Orthorhombic Hf2TaGeO8 from first principles

This crystal was built from Hf2ZrTiO8 (Pmm2; itself made from HfO2 by substitution) by replacing Ti by Ge, then replacing Zr by Ta.

Structure relaxed by PBEsol in the program VASP. Relaxed separately: the machine-learned potential PET-OMat-S.

Computing times, on virtual CPUs of a shared server
Method | k-points | One run
PBEsol (VASP) | 9×9×3 | 3.3 min on 2 CPUs
PET-OMat-S | n/a | under 1 s on 1 CPU
One run is the wall time to compute the 12-atom cell from scratch, at fixed geometry with those k-points, plus any analysis of its bands, orbitals and charges, which differs between methods.

A machine-learned potential finds that this structure, once disturbed, distorts and gains at least 129 meV per atom. The density of states is a broadened average over interpolated bands, and can be 20% or more from the value at the Fermi level itself.

data_Hf2TaGeO8
_symmetry_space_group_name_H-M 'Pmm2'
_symmetry_Int_Tables_number 25
_cell_length_a 3.512
_cell_length_b 3.518
_cell_length_c 10.362
_cell_angle_alpha 90
_cell_angle_beta 90
_cell_angle_gamma 90
loop_
_atom_site_label
_atom_site_fract_x
_atom_site_fract_y
_atom_site_fract_z
O1 0.5 0 0.6504
O2 0 0.5 0.5965
O3 0 0.5 0.8468
O4 0.5 0 0.9056
O5 0.5 0 0.1659
O6 0 0.5 0.0989
O7 0 0.5 0.343
O8 0.5 0 0.4003
Ge1 0 0 0.991
Ta1 0.5 0.5 0.2444
Hf1 0.5 0.5 0.7539
Hf2 0 0 0.5033

At 0 K, PET-OMat-S finds it unstable, with imaginary vibration at the zone centre (down to 124i cm⁻¹).

Property | Method and value
Formation energy (eV/atom) | PBEsol gives −2.831
Volume per atom (Å³) | PBEsol gives 10.67, PET-OMat-S gives 11.18
Density of states within 0.4 eV of E_F (states/eV per atom) | PBEsol gives 0.18

It has no band gap in PBEsol, and the states at the Fermi level are mainly Ta d, O p and Ge s.